Relaxed structures: Ti4VN5

Biaxial strain was applied to Ti4VN5 in the (11-20) plane. Positive strain is tensile. Indices refer to the conventional cell of the ordered crystal (R-3m). On the cubic axes of the simpler crystal in which Ti and V aren't told apart, (11-20) is of the type {110}. The atoms and the rest of the lattice relaxed, so that the only stress is the imposed one.

Ti4VN5 (R-3m), +0.75% biaxial strain in the (11-20) plane, relaxed in r2SCAN (VASP):
{"group": "C2/m", "cell": {"a": 5.202, "b": 2.968, "c": 12.355, "beta": 98.07}, "sites": [["N", "2d", 0, 0.5, 0.5], ["N", "4i", 0.099, 0, 0.2971], ["N", "4i", 0.1991, 0.5, 0.0972], ["Ti", "4i", 0.1012, 0.5, 0.8045], ["Ti", "4i", 0.2002, 0, 0.6004], ["V", "2a", 0, 0, 0]]}

Ti4VN5 (R-3m), +0.75% biaxial strain in the (11-20) plane, relaxed in PBEsol (VASP):
{"group": "C2/m", "cell": {"a": 5.161, "b": 2.944, "c": 12.261, "beta": 98.07}, "sites": [["N", "2d", 0, 0.5, 0.5], ["N", "4i", 0.099, 0, 0.2971], ["N", "4i", 0.1989, 0.5, 0.0965], ["Ti", "4i", 0.1011, 0.5, 0.8042], ["Ti", "4i", 0.2002, 0, 0.6006], ["V", "2a", 0, 0, 0]]}

Ti4VN5 (R-3m), +1.5% biaxial strain in the (11-20) plane, relaxed in r2SCAN (VASP):
{"group": "C2/m", "cell": {"a": 5.241, "b": 2.955, "c": 12.447, "beta": 98.07}, "sites": [["N", "2d", 0, 0.5, 0.5], ["N", "4i", 0.099, 0, 0.2971], ["N", "4i", 0.1991, 0.5, 0.0973], ["Ti", "4i", 0.1008, 0.5, 0.8045], ["Ti", "4i", 0.2003, 0, 0.6005], ["V", "2a", 0, 0, 0]]}

Ti4VN5 (R-3m), +1.5% biaxial strain in the (11-20) plane, relaxed in PBEsol (VASP):
{"group": "C2/m", "cell": {"a": 5.199, "b": 2.931, "c": 12.352, "beta": 98.07}, "sites": [["N", "2d", 0, 0.5, 0.5], ["N", "4i", 0.099, 0, 0.2971], ["N", "4i", 0.1989, 0.5, 0.0965], ["Ti", "4i", 0.1008, 0.5, 0.8041], ["Ti", "4i", 0.2003, 0, 0.6006], ["V", "2a", 0, 0, 0]]}

Ti4VN5 (R-3m), +2.25% biaxial strain in the (11-20) plane, relaxed in r2SCAN (VASP):
{"group": "C2/m", "cell": {"a": 5.28, "b": 2.943, "c": 12.539, "beta": 98.07}, "sites": [["N", "2d", 0, 0.5, 0.5], ["N", "4i", 0.099, 0, 0.2972], ["N", "4i", 0.1991, 0.5, 0.0973], ["Ti", "4i", 0.1003, 0.5, 0.8044], ["Ti", "4i", 0.2004, 0, 0.6005], ["V", "2a", 0, 0, 0]]}

Ti4VN5 (R-3m), +2.25% biaxial strain in the (11-20) plane, relaxed in PBEsol (VASP):
{"group": "C2/m", "cell": {"a": 5.238, "b": 2.918, "c": 12.444, "beta": 98.07}, "sites": [["N", "2d", 0, 0.5, 0.5], ["N", "4i", 0.0991, 0, 0.2971], ["N", "4i", 0.1989, 0.5, 0.0966], ["Ti", "4i", 0.1004, 0.5, 0.804], ["Ti", "4i", 0.2004, 0, 0.6007], ["V", "2a", 0, 0, 0]]}

Ti4VN5 (R-3m), +2.25% biaxial strain in the (11-20) plane, other dimensions held, relaxed in r2SCAN (VASP):
{"group": "C2/m", "cell": {"a": 5.28, "b": 2.981, "c": 12.539, "beta": 98.07}, "sites": [["N", "2d", 0, 0.5, 0.5], ["N", "4i", 0.099, 0, 0.2971], ["N", "4i", 0.1992, 0.5, 0.0974], ["Ti", "4i", 0.1008, 0.5, 0.8046], ["Ti", "4i", 0.2002, 0, 0.6004], ["V", "2a", 0, 0, 0]]}

Ti4VN5 (R-3m), +2.25% biaxial strain in the (11-20) plane, other dimensions held, relaxed in PBEsol (VASP):
{"group": "C2/m", "cell": {"a": 5.238, "b": 2.957, "c": 12.444, "beta": 98.07}, "sites": [["N", "2d", 0, 0.5, 0.5], ["N", "4i", 0.099, 0, 0.2971], ["N", "4i", 0.1989, 0.5, 0.0966], ["Ti", "4i", 0.1008, 0.5, 0.8042], ["Ti", "4i", 0.2003, 0, 0.6006], ["V", "2a", 0, 0, 0]]}
